Relaxed structures: SrLa2Cu3Ag3

In SrLa2Cu3Ag3, every Cu atom was replaced by Ni, Zn or Au. Each began in the structure of SrLa2Cu3Ag3, and the atoms and the lattice relaxed within its symmetry.

SrLa2Ni3Ag3 (P-62m), relaxed in PBEsol (VASP):
{"group": "P-62m", "cell": {"a": 7.584, "c": 3.893}, "sites": [["Ag", "3g", 0, 0.3161, 0.5], ["La", "2c", "1/3", "2/3", 0], ["Ni", "3g", 0, 0.6435, 0.5], ["Sr", "1a", 0, 0, 0]]}

SrLa2Zn3Ag3 (P-62m), relaxed in PBEsol (VASP):
{"group": "P-62m", "cell": {"a": 8.006, "c": 3.776}, "sites": [["Ag", "3g", 0, 0.3344, 0.5], ["La", "2c", "1/3", "2/3", 0], ["Sr", "1a", 0, 0, 0], ["Zn", "3g", 0, 0.6652, 0.5]]}

SrLa2Ag3Au3 (P-62m), relaxed in PBEsol (VASP):
{"group": "P-62m", "cell": {"a": 8.17, "c": 3.711}, "sites": [["Ag", "3g", 0, 0.3288, 0.5], ["Au", "3g", 0, 0.6603, 0.5], ["La", "2c", "1/3", "2/3", 0], ["Sr", "1a", 0, 0, 0]]}

SrLa2Ag3Au3 (P-62m), held on the lattice of SrLa2Cu3Ag3, relaxed in r2SCAN (VASP):
{"group": "P-62m", "cell": {"a": 7.85, "c": 3.928}, "sites": [["Ag", "3g", 0, 0.3239, 0.5], ["Au", "3g", 0, 0.6572, 0.5], ["La", "2c", "1/3", "2/3", 0], ["Sr", "1a", 0, 0, 0]]}

SrLa2Ag3Au3 (P-62m), held on the lattice of SrLa2Cu3Ag3, relaxed in PBEsol (VASP):
{"group": "P-62m", "cell": {"a": 7.793, "c": 3.821}, "sites": [["Ag", "3g", 0, 0.3239, 0.5], ["Au", "3g", 0, 0.657, 0.5], ["La", "2c", "1/3", "2/3", 0], ["Sr", "1a", 0, 0, 0]]}
